Relaxed structures: ScPt3

In ScPt3, every Pt atom was replaced by Mg, Al, Ni or Pd. Each began in the structure of ScPt3, and the atoms and the lattice relaxed within its symmetry.

ScMg3 (Pm-3m), relaxed in LDA (GPAW):
{"group": "Pm-3m", "cell": {"a": 4.416}, "sites": [["Mg", "3c", 0, 0.5, 0.5], ["Sc", "1a", 0, 0, 0]]}

ScNi3 (Pm-3m), spin-polarized, relaxed in LDA (GPAW):
{"group": "Pm-3m", "cell": {"a": 3.604}, "sites": [["Ni", "3c", 0, 0.5, 0.5], ["Sc", "1a", 0, 0, 0]]}

ScPd3 (Pm-3m), relaxed in optB88-vdW (CP2K):
{"group": "Pm-3m", "cell": {"a": 4.004}, "sites": [["Pd", "3c", 0, 0.5, 0.5], ["Sc", "1a", 0, 0, 0]]}

ScNi3 (Pm-3m), held on the lattice of ScPt3, spin-polarized, relaxed in PBEsol (VASP):
{"group": "Pm-3m", "cell": {"a": 3.953}, "sites": [["Ni", "3c", 0, 0.5, 0.5], ["Sc", "1a", 0, 0, 0]]}

ScNi3 (Pm-3m), held on the lattice of ScPt3, spin-polarized, relaxed in LDA (GPAW):
{"group": "Pm-3m", "cell": {"a": 3.92}, "sites": [["Ni", "3c", 0, 0.5, 0.5], ["Sc", "1a", 0, 0, 0]]}
